Relaxed structures from a DFT study of interstitial Ta in WS2 (P63/mmc)

They can include metastable forms and reference structures, such as a clean host or a free molecule. Learned potentials proposed many of the starting structures, and made any amorphous part.

A periodic cell (S76TaW38, charge +3, atomic moments summing to 1.5 μB), relaxed in r2SCAN+rVV10:
115
Lattice="-11.0967 -8.2372 0 -12.6819 5.4914 0 -6.341 0 -12.4942" pbc="T T T"
Ta -6.35 -0.005 -12.488
S -23.786 -4.565 -10.909
S -20.617 -4.552 -10.91
S -17.43 -4.564 -10.892
S -14.256 -4.559 -10.906
S -25.35 -1.823 -10.905
S -22.193 -1.826 -10.915
S -19.019 -1.835 -10.909
S -15.847 -1.833 -10.907
S -12.68 -1.818 -10.917
S -9.51 -1.823 -10.922
S -23.773 0.923 -10.918
S -20.609 0.902 -10.92
S -17.426 0.898 -10.907
S -14.276 0.921 -10.91
S -11.116 0.929 -10.92
S -7.929 0.978 -10.884
S -18.972 3.631 -10.883
S -15.845 3.666 -10.892
S -15.838 -7.31 -10.849
W -12.671 -3.647 -9.355
W -23.769 -0.907 -9.352
W -20.609 -0.916 -9.354
W -14.265 -0.91 -9.35
W -11.093 -0.902 -9.36
W -7.929 -0.913 -9.354
W -22.184 1.836 -9.361
W -12.69 1.837 -9.352
W -17.432 -6.37 -9.297
W -14.233 -6.382 -9.336
W -25.361 -3.652 -9.338
W -22.198 -3.65 -9.35
W -19.024 -3.657 -9.34
W -15.844 -3.655 -9.337
W -17.433 -0.922 -9.346
W -19.023 1.798 -9.347
W -15.854 1.831 -9.34
W -9.542 1.853 -9.349
W -17.407 4.568 -9.296
S -15.828 -7.303 -7.761
S -20.621 -4.569 -7.783
S -17.435 -4.551 -7.76
S -14.244 -4.559 -7.779
S -11.084 -4.562 -7.796
S -25.345 -1.814 -7.778
S -22.191 -1.823 -7.789
S -19.025 -1.826 -7.785
S -15.844 -1.824 -7.783
S -12.671 -1.818 -7.795
S -9.502 -1.819 -7.8
S -20.61 0.911 -7.79
S -17.442 0.905 -7.78
S -14.266 0.916 -7.786
S -11.106 0.924 -7.791
S -7.946 0.922 -7.786
S -19.031 3.647 -7.785
S -15.834 3.654 -7.76
S -12.679 3.666 -7.785
S -17.443 -6.411 -4.703
S -14.287 -6.4 -4.729
S -11.09 -6.393 -4.705
S -22.175 -3.668 -4.703
S -19.016 -3.67 -4.697
S -15.855 -3.662 -4.702
S -12.679 -3.651 -4.708
S -9.512 -3.657 -4.699
S -20.618 -0.926 -4.69
S -17.45 -0.928 -4.694
S -14.277 -0.922 -4.706
S -11.096 -0.92 -4.703
S -7.931 -0.923 -4.7
S -4.777 -0.931 -4.712
S -19.037 1.817 -4.693
S -15.877 1.812 -4.71
S -12.686 1.805 -4.729
S -9.501 1.823 -4.705
S -14.294 4.557 -4.729
W -12.714 -7.313 -3.193
W -14.277 0.909 -3.151
W -4.76 0.906 -3.151
W -15.889 3.636 -3.153
W -12.689 3.624 -3.192
W -20.58 -4.598 -3.139
W -17.431 -4.583 -3.136
W -14.267 -4.577 -3.149
W -7.938 -4.582 -3.128
W -11.099 -4.545 -3.141
W -22.192 -1.833 -3.136
W -19.028 -1.844 -3.129
W -15.857 -1.836 -3.138
W -12.688 -1.824 -3.142
W -9.513 -1.829 -3.134
W -6.352 -1.839 -3.137
W -17.45 0.901 -3.134
W -11.097 0.911 -3.148
W -7.924 0.905 -3.138
S -14.276 -6.412 -1.597
S -11.146 -6.381 -1.605
S -22.194 -3.72 -1.603
S -19.006 -3.675 -1.569
S -15.845 -3.667 -1.579
S -6.349 -3.669 -1.571
S -12.695 -3.644 -1.581
S -9.513 -3.649 -1.569
S -20.611 -0.922 -1.567
S -17.441 -0.927 -1.572
S -14.274 -0.912 -1.582
S -11.103 -0.911 -1.579
S -7.929 -0.92 -1.573
S -4.772 -0.923 -1.584
S -15.865 1.813 -1.583
S -12.691 1.819 -1.597
S -9.505 1.807 -1.578
S -6.335 1.819 -1.579
S -14.284 4.564 -1.643

A periodic cell (S76TaW38, charge +1, atomic moments summing to 3 μB), relaxed in r2SCAN+rVV10:
115
Lattice="-11.0967 -8.2372 0 -12.6819 5.4914 0 -6.341 0 -12.4942" pbc="T T T"
Ta -6.346 0.001 -12.491
S -23.791 -4.582 -10.915
S -20.61 -4.59 -10.908
S -17.437 -4.613 -10.881
S -14.262 -4.588 -10.908
S -19.02 -1.857 -10.912
S -15.851 -1.856 -10.914
S -25.363 -1.836 -10.904
S -22.193 -1.84 -10.925
S -12.671 -1.837 -10.917
S -9.49 -1.831 -10.883
S -23.766 0.911 -10.914
S -20.602 0.901 -10.905
S -17.443 0.897 -10.902
S -14.28 0.908 -10.917
S -11.099 0.906 -10.909
S -15.873 3.658 -10.882
S -15.861 -7.342 -10.808
S -7.916 0.893 -10.803
S -19.023 3.661 -10.816
W -22.197 -3.667 -9.358
W -12.678 -3.668 -9.355
W -23.771 -0.926 -9.356
W -20.612 -0.935 -9.355
W -17.434 -0.937 -9.352
W -14.267 -0.927 -9.36
W -12.69 1.819 -9.357
W -17.437 -6.394 -9.252
W -14.241 -6.399 -9.32
W -25.367 -3.669 -9.34
W -19.025 -3.679 -9.339
W -15.847 -3.678 -9.339
W -11.096 -0.923 -9.341
W -7.945 -0.945 -9.252
W -22.187 1.818 -9.339
W -19.024 1.791 -9.315
W -15.858 1.813 -9.339
W -9.539 1.832 -9.327
W -17.422 4.548 -9.254
S -20.626 -4.576 -7.778
S -14.247 -4.571 -7.774
S -11.096 -4.589 -7.793
S -25.341 -1.835 -7.778
S -22.194 -1.843 -7.794
S -19.023 -1.844 -7.792
S -15.844 -1.84 -7.793
S -12.686 -1.839 -7.794
S -20.613 0.879 -7.774
S -17.432 0.877 -7.775
S -14.267 0.897 -7.794
S -11.119 0.91 -7.779
S -12.68 3.649 -7.795
S -15.822 -7.319 -7.72
S -17.436 -4.552 -7.746
S -9.545 -1.86 -7.747
S -7.959 0.92 -7.723
S -19.024 3.614 -7.713
S -15.821 3.627 -7.749
S -11.095 -6.358 -4.776
S -22.162 -3.663 -4.766
S -14.298 4.574 -4.77
S -17.44 -6.394 -4.695
S -14.299 -6.371 -4.742
S -19.002 -3.654 -4.71
S -15.854 -3.641 -4.696
S -12.688 -3.622 -4.715
S -9.507 -3.624 -4.715
S -20.575 -0.884 -4.742
S -17.434 -0.906 -4.695
S -14.277 -0.905 -4.698
S -11.097 -0.9 -4.699
S -7.926 -0.902 -4.696
S -4.78 -0.909 -4.712
S -19.025 1.845 -4.696
S -15.874 1.827 -4.716
S -12.684 1.808 -4.745
S -9.494 1.832 -4.712
W -12.698 -7.292 -3.237
W -20.581 -4.577 -3.163
W -14.263 -4.558 -3.151
W -11.097 -4.536 -3.174
W -22.175 -1.8 -3.236
W -14.273 0.933 -3.152
W -11.096 0.935 -3.152
W -4.753 0.924 -3.15
W -12.683 3.65 -3.238
W -15.88 3.655 -3.17
W -17.43 -4.563 -3.132
W -7.933 -4.562 -3.15
W -19.025 -1.822 -3.148
W -15.853 -1.818 -3.13
W -12.686 -1.808 -3.138
W -9.508 -1.81 -3.135
W -6.349 -1.818 -3.134
W -17.443 0.924 -3.135
W -7.923 0.922 -3.132
S -11.097 -6.405 -1.673
S -22.205 -3.638 -1.684
S -14.259 4.598 -1.683
S -14.247 -6.403 -1.608
S -19.021 -3.651 -1.581
S -15.84 -3.653 -1.573
S -6.354 -3.655 -1.576
S -12.678 -3.641 -1.588
S -9.518 -3.645 -1.584
S -20.63 -0.913 -1.606
S -17.449 -0.907 -1.572
S -14.269 -0.888 -1.576
S -11.101 -0.888 -1.578
S -7.927 -0.904 -1.565
S -4.757 -0.908 -1.585
S -15.858 1.843 -1.582
S -9.51 1.845 -1.582
S -6.329 1.837 -1.575
S -12.684 1.869 -1.609

A periodic cell (S76TaW38, charge -2, atomic moments summing to 2.2 μB), relaxed in r2SCAN+rVV10:
115
Lattice="-11.0967 -8.2372 0 -12.6819 5.4914 0 -6.341 0 -12.4942" pbc="T T T"
Ta -27.022 -0.966 -11.978
S -16.085 -7.455 -10.917
S -23.785 -4.576 -10.778
S -20.608 -4.574 -10.796
S -17.429 -4.579 -10.784
S -14.261 -4.493 -10.783
S -25.274 -1.876 -10.785
S -22.19 -1.825 -10.781
S -19.016 -1.831 -10.802
S -15.849 -1.837 -10.782
S -12.672 -1.833 -10.783
S -9.509 -1.832 -10.793
S -23.789 0.908 -10.77
S -20.614 0.917 -10.798
S -17.433 0.921 -10.801
S -14.266 0.913 -10.797
S -11.094 0.918 -10.803
S -7.941 0.921 -10.783
S -19.027 3.645 -10.788
S -15.85 3.672 -10.778
W -17.463 -6.392 -9.201
W -25.363 -3.681 -9.181
W -22.188 -3.661 -9.228
W -19.021 -3.658 -9.235
W -15.871 -3.654 -9.184
W -12.672 -3.644 -9.187
W -23.755 -0.917 -9.185
W -20.597 -0.916 -9.233
W -17.434 -0.908 -9.236
W -14.261 -0.913 -9.23
W -11.092 -0.905 -9.231
W -7.926 -0.919 -9.23
W -22.193 1.83 -9.227
W -19.027 1.825 -9.231
W -15.848 1.829 -9.232
W -12.675 1.824 -9.232
W -9.519 1.829 -9.229
W -17.45 4.547 -9.201
W -14.194 -6.377 -9.118
S -15.839 -7.314 -7.671
S -20.602 -4.575 -7.673
S -22.162 -1.84 -7.655
S -19.013 -1.828 -7.676
S -15.852 -1.808 -7.662
S -12.673 -1.802 -7.654
S -9.511 -1.829 -7.672
S -20.607 0.913 -7.672
S -17.435 0.915 -7.675
S -14.263 0.916 -7.673
S -11.095 0.917 -7.667
S -7.941 0.909 -7.657
S -19.037 3.648 -7.656
S -12.663 3.642 -7.655
S -17.457 -4.566 -7.648
S -11.077 -4.564 -7.637
S -14.27 -4.537 -7.613
S -25.324 -1.856 -7.609
S -15.857 3.638 -7.646
S -20.61 -0.915 -4.751
S -11.151 -6.394 -4.702
S -22.213 -3.715 -4.704
S -19.007 -3.717 -4.708
S -9.555 -3.617 -4.713
S -17.377 -0.905 -4.71
S -18.982 1.879 -4.714
S -17.433 -6.423 -4.627
S -14.283 -6.408 -4.624
S -15.845 -3.67 -4.631
S -12.699 -3.653 -4.629
S -14.251 -0.913 -4.624
S -11.111 -0.905 -4.623
S -7.93 -0.903 -4.635
S -4.747 -0.901 -4.625
S -15.837 1.839 -4.631
S -12.691 1.816 -4.622
S -9.521 1.811 -4.632
S -14.277 4.57 -4.632
W -7.927 -4.513 -3.222
W -22.239 -1.859 -3.205
W -18.972 -1.858 -3.22
W -12.684 -7.318 -3.085
W -20.609 -4.56 -3.117
W -17.445 -4.584 -3.086
W -14.269 -4.583 -3.062
W -11.081 -4.583 -3.115
W -15.847 -1.826 -3.085
W -12.681 -1.83 -3.056
W -9.519 -1.834 -3.087
W -6.338 -1.831 -3.089
W -17.456 0.906 -3.121
W -14.271 0.908 -3.057
W -11.103 0.915 -3.057
W -7.926 0.917 -3.065
W -4.757 0.915 -3.053
W -15.854 3.663 -3.063
W -12.678 3.66 -3.083
S -20.596 -0.905 -1.754
S -11.053 -6.418 -1.559
S -9.475 -3.696 -1.564
S -6.38 -3.69 -1.566
S -22.178 -3.618 -1.559
S -19.035 -3.613 -1.565
S -17.48 -0.932 -1.566
S -14.257 -6.412 -1.497
S -15.866 -3.657 -1.515
S -12.656 -3.681 -1.515
S -14.278 -0.923 -1.495
S -11.087 -0.923 -1.498
S -7.929 -0.927 -1.515
S -4.767 -0.927 -1.5
S -15.887 1.814 -1.519
S -12.687 1.842 -1.499
S -6.35 1.84 -1.497
S -9.514 1.862 -1.516
S -14.258 4.58 -1.508

A periodic cell (S76TaW38, atomic moments summing to 0.7 μB), relaxed in r2SCAN+rVV10:
115
Lattice="-11.0967 -8.2372 0 -12.6819 5.4914 0 -6.341 0 -12.4942" pbc="T T T"
Ta -27.217 -1.323 -11.816
S -16.552 -7.579 -11.245
S -17.461 -4.561 -10.887
S -14.265 -4.611 -10.918
S -19.016 -1.814 -10.855
S -15.84 -1.82 -10.877
S -17.43 0.928 -10.87
S -14.248 0.92 -10.863
S -19.082 3.591 -10.868
S -15.813 3.69 -10.903
S -23.735 -4.585 -10.834
S -20.616 -4.558 -10.83
S -25.187 -1.885 -10.822
S -22.162 -1.807 -10.804
S -12.653 -1.85 -10.836
S -9.524 -1.836 -10.838
S -23.743 0.912 -10.827
S -20.606 0.912 -10.83
S -11.111 0.921 -10.834
S -8.084 0.921 -10.844
W -17.516 -6.405 -9.353
W -17.455 4.582 -9.4
W -25.315 -3.68 -9.274
W -15.852 -3.669 -9.331
W -12.643 -3.682 -9.257
W -22.176 -3.647 -9.257
W -19.01 -3.646 -9.295
W -20.573 -0.906 -9.261
W -17.418 -0.905 -9.31
W -14.257 -0.917 -9.308
W -11.091 -0.906 -9.271
W -7.948 -0.913 -9.291
W -22.177 1.84 -9.262
W -19.014 1.823 -9.285
W -12.679 1.831 -9.276
W -9.552 1.849 -9.254
W -15.843 1.851 -9.322
W -14.09 -6.347 -9.209
W -23.713 -0.874 -9.207
S -15.827 -7.296 -7.881
S -17.417 -4.587 -7.767
S -15.841 -1.836 -7.763
S -18.981 3.693 -7.769
S -15.879 3.694 -7.783
S -20.581 -4.55 -7.704
S -14.276 -4.512 -7.705
S -11.073 -4.533 -7.67
S -25.282 -1.866 -7.656
S -22.133 -1.825 -7.68
S -18.974 -1.822 -7.724
S -12.68 -1.82 -7.727
S -9.502 -1.814 -7.707
S -20.579 0.931 -7.703
S -17.401 0.927 -7.747
S -14.283 0.917 -7.744
S -11.114 0.917 -7.697
S -7.927 0.929 -7.732
S -12.661 3.65 -7.7
S -17.433 -6.409 -4.658
S -14.273 -6.404 -4.66
S -11.104 -6.4 -4.677
S -22.198 -3.662 -4.662
S -19.01 -3.677 -4.689
S -15.848 -3.661 -4.66
S -12.689 -3.649 -4.66
S -9.528 -3.627 -4.693
S -20.607 -0.901 -4.682
S -17.405 -0.904 -4.692
S -14.26 -0.907 -4.655
S -11.105 -0.899 -4.652
S -7.927 -0.9 -4.661
S -4.746 -0.901 -4.659
S -15.843 1.841 -4.656
S -9.516 1.831 -4.655
S -18.998 1.864 -4.694
S -14.266 4.574 -4.653
S -12.686 1.837 -4.646
W -7.924 -4.516 -3.159
W -18.984 -1.835 -3.159
W -12.685 -7.315 -3.106
W -20.597 -4.564 -3.109
W -17.435 -4.575 -3.103
W -14.266 -4.573 -3.097
W -11.09 -4.565 -3.116
W -22.207 -1.822 -3.118
W -15.845 -1.824 -3.104
W -12.681 -1.823 -3.091
W -9.515 -1.819 -3.103
W -6.333 -1.815 -3.108
W -17.438 0.92 -3.117
W -14.268 0.919 -3.088
W -11.099 0.924 -3.087
W -7.924 0.924 -3.095
W -4.755 0.921 -3.093
W -15.851 3.669 -3.092
W -12.681 3.667 -3.088
S -11.101 -6.386 -1.563
S -9.501 -3.656 -1.557
S -19.016 -3.635 -1.556
S -6.345 -3.647 -1.563
S -20.568 -0.85 -1.631
S -17.44 -0.916 -1.56
S -14.265 -6.402 -1.535
S -22.17 -3.652 -1.546
S -15.852 -3.656 -1.539
S -12.674 -3.661 -1.54
S -14.27 -0.915 -1.529
S -11.094 -0.911 -1.53
S -7.924 -0.911 -1.539
S -4.757 -0.91 -1.532
S -15.864 1.83 -1.536
S -12.686 1.836 -1.524
S -9.507 1.845 -1.535
S -6.341 1.838 -1.532
S -14.268 4.586 -1.529

A periodic cell (S76TaW38, charge +3, atomic moments summing to 1.6 μB), relaxed in r2SCAN+rVV10:
115
Lattice="-11.0967 -8.2372 0 -12.6819 5.4914 0 -6.341 0 -12.4942" pbc="T T T"
Ta -6.35 -0.005 -12.488
S -23.786 -4.565 -10.909
S -20.617 -4.552 -10.91
S -17.43 -4.564 -10.892
S -14.256 -4.559 -10.906
S -25.35 -1.823 -10.905
S -22.193 -1.826 -10.915
S -19.019 -1.835 -10.909
S -15.847 -1.833 -10.907
S -12.68 -1.818 -10.917
S -9.51 -1.823 -10.922
S -23.773 0.923 -10.918
S -20.609 0.902 -10.92
S -17.426 0.898 -10.907
S -14.276 0.921 -10.91
S -11.116 0.929 -10.92
S -7.929 0.978 -10.884
S -18.972 3.631 -10.883
S -15.845 3.666 -10.892
S -15.838 -7.31 -10.849
W -12.671 -3.647 -9.355
W -23.769 -0.907 -9.352
W -20.609 -0.916 -9.354
W -14.265 -0.91 -9.35
W -11.093 -0.902 -9.36
W -7.929 -0.913 -9.354
W -22.184 1.836 -9.361
W -12.69 1.837 -9.352
W -17.432 -6.37 -9.297
W -14.233 -6.382 -9.336
W -25.361 -3.652 -9.338
W -22.198 -3.65 -9.35
W -19.024 -3.657 -9.34
W -15.844 -3.655 -9.337
W -17.433 -0.922 -9.346
W -19.023 1.798 -9.347
W -15.854 1.831 -9.34
W -9.542 1.853 -9.349
W -17.407 4.568 -9.296
S -15.828 -7.303 -7.761
S -20.621 -4.569 -7.783
S -17.435 -4.551 -7.76
S -14.244 -4.559 -7.779
S -11.084 -4.562 -7.796
S -25.345 -1.814 -7.778
S -22.191 -1.823 -7.789
S -19.025 -1.826 -7.785
S -15.844 -1.824 -7.783
S -12.671 -1.818 -7.795
S -9.502 -1.819 -7.8
S -20.61 0.911 -7.79
S -17.442 0.905 -7.78
S -14.266 0.916 -7.786
S -11.106 0.924 -7.791
S -7.946 0.922 -7.786
S -19.031 3.647 -7.785
S -15.834 3.654 -7.76
S -12.679 3.666 -7.785
S -17.443 -6.411 -4.703
S -14.287 -6.4 -4.729
S -11.09 -6.393 -4.705
S -22.175 -3.668 -4.703
S -19.016 -3.67 -4.697
S -15.855 -3.662 -4.702
S -12.679 -3.651 -4.708
S -9.512 -3.657 -4.699
S -20.618 -0.926 -4.69
S -17.45 -0.928 -4.694
S -14.277 -0.922 -4.706
S -11.096 -0.92 -4.703
S -7.931 -0.923 -4.7
S -4.777 -0.931 -4.712
S -19.037 1.817 -4.693
S -15.877 1.812 -4.71
S -12.686 1.805 -4.729
S -9.501 1.823 -4.705
S -14.294 4.557 -4.729
W -12.714 -7.313 -3.193
W -14.277 0.909 -3.151
W -4.76 0.906 -3.151
W -15.889 3.636 -3.153
W -12.689 3.624 -3.192
W -20.58 -4.598 -3.139
W -17.431 -4.583 -3.136
W -14.267 -4.577 -3.149
W -7.938 -4.582 -3.128
W -11.099 -4.545 -3.141
W -22.192 -1.833 -3.136
W -19.028 -1.844 -3.129
W -15.857 -1.836 -3.138
W -12.688 -1.824 -3.142
W -9.513 -1.829 -3.134
W -6.352 -1.839 -3.137
W -17.45 0.901 -3.134
W -11.097 0.911 -3.148
W -7.924 0.905 -3.138
S -14.276 -6.412 -1.597
S -11.146 -6.381 -1.605
S -22.194 -3.72 -1.603
S -19.006 -3.675 -1.569
S -15.845 -3.667 -1.579
S -6.349 -3.669 -1.571
S -12.695 -3.644 -1.581
S -9.513 -3.649 -1.569
S -20.611 -0.922 -1.567
S -17.441 -0.927 -1.572
S -14.274 -0.912 -1.582
S -11.103 -0.911 -1.579
S -7.929 -0.92 -1.573
S -4.772 -0.923 -1.584
S -15.865 1.813 -1.583
S -12.691 1.819 -1.597
S -9.505 1.807 -1.578
S -6.335 1.819 -1.579
S -14.284 4.564 -1.643

A periodic cell (S76TaW38, charge -1, atomic moments summing to 2.9 μB), relaxed in r2SCAN+rVV10:
115
Lattice="-11.0967 -8.2372 0 -12.6819 5.4914 0 -6.341 0 -12.4942" pbc="T T T"
Ta -27.032 -0.955 -12.062
S -16.033 -7.431 -10.888
S -23.788 -4.575 -10.826
S -20.606 -4.574 -10.841
S -17.426 -4.587 -10.823
S -14.249 -4.491 -10.822
S -25.288 -1.86 -10.825
S -22.192 -1.823 -10.83
S -19.015 -1.834 -10.846
S -15.85 -1.841 -10.826
S -12.67 -1.833 -10.828
S -9.503 -1.828 -10.839
S -23.779 0.915 -10.823
S -20.606 0.917 -10.843
S -17.432 0.919 -10.845
S -14.265 0.913 -10.843
S -11.093 0.917 -10.847
S -7.934 0.92 -10.826
S -19.022 3.651 -10.826
S -15.855 3.67 -10.822
W -22.191 -3.66 -9.278
W -19.019 -3.661 -9.278
W -20.599 -0.916 -9.281
W -17.434 -0.91 -9.281
W -14.262 -0.914 -9.277
W -11.09 -0.908 -9.277
W -7.925 -0.915 -9.271
W -22.187 1.833 -9.275
W -19.023 1.825 -9.275
W -15.85 1.828 -9.277
W -12.677 1.826 -9.279
W -9.518 1.83 -9.275
W -17.467 -6.401 -9.232
W -14.258 -6.398 -9.19
W -25.374 -3.682 -9.231
W -15.869 -3.66 -9.231
W -12.648 -3.648 -9.232
W -23.753 -0.895 -9.235
W -17.445 4.542 -9.231
S -15.856 -7.326 -7.687
S -20.606 -4.574 -7.722
S -17.455 -4.564 -7.686
S -14.257 -4.556 -7.675
S -11.069 -4.562 -7.684
S -25.345 -1.836 -7.68
S -22.169 -1.838 -7.707
S -19.015 -1.829 -7.723
S -15.851 -1.812 -7.707
S -12.673 -1.805 -7.702
S -9.51 -1.828 -7.716
S -20.603 0.912 -7.719
S -17.433 0.914 -7.72
S -14.263 0.915 -7.719
S -11.097 0.917 -7.716
S -7.949 0.908 -7.694
S -19.041 3.645 -7.695
S -15.849 3.633 -7.683
S -12.668 3.647 -7.708
S -11.153 -6.396 -4.766
S -22.212 -3.717 -4.767
S -19.008 -3.722 -4.766
S -9.554 -3.617 -4.766
S -20.605 -0.916 -4.817
S -17.379 -0.903 -4.771
S -18.98 1.873 -4.772
S -17.433 -6.425 -4.687
S -14.283 -6.408 -4.686
S -15.843 -3.672 -4.696
S -12.699 -3.651 -4.694
S -14.252 -0.914 -4.688
S -11.109 -0.905 -4.686
S -7.929 -0.905 -4.696
S -4.747 -0.904 -4.688
S -15.833 1.837 -4.696
S -12.689 1.815 -4.686
S -9.517 1.808 -4.695
S -14.278 4.569 -4.695
W -7.923 -4.518 -3.282
W -22.238 -1.859 -3.278
W -18.969 -1.86 -3.28
W -20.612 -4.569 -3.177
W -11.089 -4.584 -3.177
W -15.85 -1.829 -3.151
W -6.337 -1.832 -3.151
W -17.445 0.91 -3.178
W -12.685 -7.32 -3.147
W -17.44 -4.584 -3.148
W -14.267 -4.582 -3.126
W -12.68 -1.83 -3.12
W -9.518 -1.829 -3.147
W -14.269 0.909 -3.121
W -11.102 0.915 -3.12
W -7.926 0.914 -3.126
W -4.756 0.913 -3.117
W -15.856 3.659 -3.127
W -12.681 3.657 -3.146
S -20.589 -0.906 -1.847
S -14.256 -6.411 -1.561
S -11.052 -6.421 -1.625
S -15.863 -3.658 -1.576
S -12.659 -3.679 -1.578
S -9.48 -3.692 -1.628
S -6.372 -3.692 -1.63
S -22.182 -3.618 -1.625
S -19.034 -3.623 -1.628
S -17.477 -0.928 -1.629
S -14.279 -0.924 -1.562
S -11.089 -0.921 -1.561
S -7.928 -0.928 -1.575
S -4.765 -0.928 -1.563
S -15.879 1.816 -1.577
S -12.686 1.84 -1.562
S -6.347 1.838 -1.563
S -9.513 1.856 -1.577
S -14.26 4.579 -1.575

A periodic cell (S76TaW38, charge -3, atomic moments summing to 1.4 μB), relaxed in r2SCAN+rVV10:
115
Lattice="-11.0967 -8.2372 0 -12.6819 5.4914 0 -6.341 0 -12.4942" pbc="T T T"
Ta -27.01 -0.94 -12.037
S -16.031 -7.418 -10.902
S -14.272 -4.459 -10.886
S -25.263 -1.889 -10.902
S -23.786 -4.577 -10.828
S -20.608 -4.573 -10.84
S -17.429 -4.585 -10.828
S -22.203 -1.816 -10.821
S -19.021 -1.835 -10.846
S -15.855 -1.838 -10.826
S -12.673 -1.847 -10.819
S -9.509 -1.83 -10.836
S -23.786 0.914 -10.833
S -20.612 0.917 -10.843
S -17.435 0.919 -10.845
S -14.268 0.911 -10.844
S -11.097 0.916 -10.847
S -7.933 0.922 -10.822
S -19.019 3.655 -10.823
S -15.856 3.672 -10.833
W -22.195 -3.66 -9.278
W -19.021 -3.66 -9.275
W -20.6 -0.914 -9.277
W -17.439 -0.911 -9.279
W -14.265 -0.916 -9.276
W -11.094 -0.907 -9.273
W -7.927 -0.915 -9.27
W -22.193 1.831 -9.274
W -19.026 1.827 -9.275
W -15.85 1.831 -9.278
W -12.679 1.825 -9.278
W -9.521 1.83 -9.272
W -17.467 -6.387 -9.227
W -14.245 -6.397 -9.214
W -25.376 -3.677 -9.24
W -15.877 -3.66 -9.233
W -12.654 -3.669 -9.222
W -23.778 -0.888 -9.228
W -17.432 4.546 -9.23
S -15.846 -7.317 -7.695
S -20.61 -4.573 -7.718
S -17.457 -4.56 -7.682
S -14.269 -4.568 -7.676
S -11.069 -4.564 -7.677
S -25.357 -1.84 -7.679
S -22.181 -1.835 -7.709
S -19.019 -1.829 -7.719
S -15.852 -1.813 -7.705
S -12.678 -1.814 -7.701
S -9.514 -1.83 -7.714
S -20.607 0.914 -7.717
S -17.434 0.916 -7.721
S -14.266 0.915 -7.718
S -11.101 0.918 -7.711
S -7.948 0.909 -7.693
S -19.037 3.65 -7.697
S -15.847 3.636 -7.685
S -12.672 3.651 -7.709
S -11.156 -6.393 -4.76
S -22.213 -3.717 -4.761
S -19.012 -3.722 -4.768
S -9.558 -3.619 -4.766
S -20.611 -0.916 -4.807
S -17.38 -0.902 -4.767
S -18.984 1.876 -4.768
S -17.434 -6.424 -4.679
S -14.285 -6.407 -4.677
S -15.846 -3.67 -4.687
S -12.701 -3.652 -4.683
S -14.254 -0.913 -4.678
S -11.11 -0.905 -4.676
S -7.932 -0.906 -4.686
S -4.748 -0.902 -4.678
S -15.838 1.837 -4.684
S -12.691 1.817 -4.677
S -9.52 1.81 -4.683
S -14.279 4.572 -4.684
W -7.928 -4.513 -3.275
W -22.245 -1.861 -3.266
W -18.97 -1.864 -3.276
W -20.611 -4.559 -3.168
W -11.083 -4.586 -3.167
W -17.459 0.905 -3.172
W -12.685 -7.314 -3.137
W -17.45 -4.58 -3.142
W -14.271 -4.584 -3.115
W -15.855 -1.825 -3.141
W -12.682 -1.828 -3.11
W -9.521 -1.839 -3.139
W -6.339 -1.835 -3.141
W -14.27 0.909 -3.11
W -11.106 0.917 -3.109
W -7.927 0.915 -3.117
W -4.757 0.915 -3.106
W -15.858 3.661 -3.116
W -12.678 3.658 -3.137
S -20.596 -0.913 -1.81
S -11.047 -6.419 -1.608
S -15.869 -3.655 -1.566
S -12.659 -3.679 -1.566
S -9.476 -3.703 -1.61
S -6.382 -3.695 -1.615
S -22.18 -3.611 -1.609
S -19.039 -3.61 -1.614
S -17.487 -0.932 -1.618
S -14.282 -0.924 -1.551
S -7.931 -0.93 -1.564
S -4.768 -0.927 -1.552
S -15.887 1.813 -1.57
S -6.351 1.842 -1.552
S -9.514 1.861 -1.568
S -14.258 4.582 -1.562
S -14.258 -6.409 -1.546
S -11.089 -0.924 -1.55
S -12.687 1.842 -1.548
